Relaxed structures: Cs2MnBr6

In Cs2MnBr6, one Mn atom in 4 was replaced by Nb, In or Bi. All runs used one cell of 36 atoms, in which the atoms and the lattice relaxed.

Cs2MnBr6 (Fm-3m), spin-polarized, relaxed in r2SCAN:
{"group": "Fm-3m", "cell": {"a": 10.751}, "sites": [["Br", "24e", 0, 0, 0.2293], ["Cs", "8c", 0.25, 0.25, 0.25], ["Mn", "4a", 0, 0, 0]]}

Cs2MnBr6 (Fm-3m), spin-polarized, relaxed in PBEsol:
{"group": "Fm-3m", "cell": {"a": 10.537}, "sites": [["Br", "24e", 0, 0, 0.2308], ["Cs", "8c", 0.25, 0.25, 0.25], ["Mn", "4a", 0, 0, 0]]}

Cs2MnBr6 (Fm-3m), spin-polarized, relaxed in r2SCAN+rVV10:
{"group": "Fm-3m", "cell": {"a": 10.541}, "sites": [["Br", "24e", 0, 0, 0.2334], ["Cs", "8c", 0.25, 0.25, 0.25], ["Mn", "4a", 0, 0, 0]]}

Nb substituting for Mn in Cs2MnBr6 (Fm-3m), 1 in 4, spin-polarized, relaxed in r2SCAN:
{"group": "Pm-3m", "cell": {"a": 10.773}, "sites": [["Br", "6e", 0, 0, 0.2354], ["Br", "6f", 0.2323, 0.5, 0.5], ["Br", "12h", 0, 0.2675, 0.5], ["Cs", "8g", 0.2577, 0.2577, 0.2577], ["Mn", "3c", 0, 0.5, 0.5], ["Nb", "1a", 0, 0, 0]]}

Nb substituting for Mn in Cs2MnBr6 (Fm-3m), 1 in 4, spin-polarized, relaxed in PBEsol:
{"group": "Pm-3m", "cell": {"a": 10.556}, "sites": [["Br", "6e", 0, 0, 0.2396], ["Br", "6f", 0.2336, 0.5, 0.5], ["Br", "12h", 0, 0.2675, 0.5], ["Cs", "8g", 0.2566, 0.2566, 0.2566], ["Mn", "3c", 0, 0.5, 0.5], ["Nb", "1a", 0, 0, 0]]}

Nb substituting for Mn in Cs2MnBr6 (Fm-3m), 1 in 4, spin-polarized, relaxed in HSE06:
{"group": "Pm-3m", "cell": {"a": 10.992}, "sites": [["Br", "6e", 0, 0, 0.2292], ["Br", "6f", 0.2337, 0.5, 0.5], ["Br", "12h", 0, 0.2741, 0.5], ["Cs", "8g", 0.2624, 0.2624, 0.2624], ["Mn", "3c", 0, 0.5, 0.5], ["Nb", "1a", 0, 0, 0]]}

In substituting for Mn in Cs2MnBr6 (Fm-3m), 1 in 4, spin-polarized, relaxed in r2SCAN:
{"group": "Pm-3m", "cell": {"a": 10.774}, "sites": [["Br", "6e", 0, 0, 0.2505], ["Br", "6f", 0.229, 0.5, 0.5], ["Br", "12h", 0, 0.2719, 0.5], ["Cs", "8g", 0.2488, 0.2488, 0.2488], ["In", "1a", 0, 0, 0], ["Mn", "3c", 0, 0.5, 0.5]]}

In substituting for Mn in Cs2MnBr6 (Fm-3m), 1 in 4, spin-polarized, relaxed in PBEsol:
{"group": "Pm-3m", "cell": {"a": 10.56}, "sites": [["Br", "6e", 0, 0, 0.2543], ["Br", "6f", 0.2304, 0.5, 0.5], ["Br", "12h", 0, 0.2705, 0.5], ["Cs", "8g", 0.2488, 0.2488, 0.2488], ["In", "1a", 0, 0, 0], ["Mn", "3c", 0, 0.5, 0.5]]}

In substituting for Mn in Cs2MnBr6 (Fm-3m), 1 in 4, spin-polarized, relaxed in HSE06:
{"group": "Pm-3m", "cell": {"a": 10.948}, "sites": [["Br", "6e", 0, 0, 0.2457], ["Br", "6f", 0.2254, 0.5, 0.5], ["Br", "12h", 0, 0.2755, 0.5], ["Cs", "8g", 0.2485, 0.2485, 0.2485], ["In", "1a", 0, 0, 0], ["Mn", "3c", 0, 0.5, 0.5]]}

Bi substituting for Mn in Cs2MnBr6 (Fm-3m), 1 in 4, spin-polarized, relaxed in r2SCAN:
{"group": "Pm-3m", "cell": {"a": 10.835}, "sites": [["Bi", "1a", 0, 0, 0], ["Br", "6e", 0, 0, 0.2563], ["Br", "6f", 0.2281, 0.5, 0.5], ["Br", "12h", 0, 0.2728, 0.5], ["Cs", "8g", 0.2522, 0.2522, 0.2522], ["Mn", "3c", 0, 0.5, 0.5]]}

Bi substituting for Mn in Cs2MnBr6 (Fm-3m), 1 in 4, spin-polarized, relaxed in PBEsol:
{"group": "Pm-3m", "cell": {"a": 10.614}, "sites": [["Bi", "1a", 0, 0, 0], ["Br", "6e", 0, 0, 0.2622], ["Br", "6f", 0.2296, 0.5, 0.5], ["Br", "12h", 0, 0.2713, 0.5], ["Cs", "8g", 0.2514, 0.2514, 0.2514], ["Mn", "3c", 0, 0.5, 0.5]]}

Bi substituting for Mn in Cs2MnBr6 (Fm-3m), 1 in 4, spin-polarized, relaxed in r2SCAN+rVV10:
{"group": "Pm-3m", "cell": {"a": 10.626}, "sites": [["Bi", "1a", 0, 0, 0], ["Br", "6e", 0, 0, 0.2608], ["Br", "6f", 0.2323, 0.5, 0.5], ["Br", "12h", 0, 0.2689, 0.5], ["Cs", "8g", 0.252, 0.252, 0.252], ["Mn", "3c", 0, 0.5, 0.5]]}

Bi substituting for Mn in Cs2MnBr6 (Fm-3m), 1 in 4, spin-polarized, relaxed in HSE06:
{"group": "Pm-3m", "cell": {"a": 11.01}, "sites": [["Bi", "1a", 0, 0, 0], ["Br", "6e", 0, 0, 0.2511], ["Br", "6f", 0.2246, 0.5, 0.5], ["Br", "12h", 0, 0.2761, 0.5], ["Cs", "8g", 0.2526, 0.2526, 0.2526], ["Mn", "3c", 0, 0.5, 0.5]]}
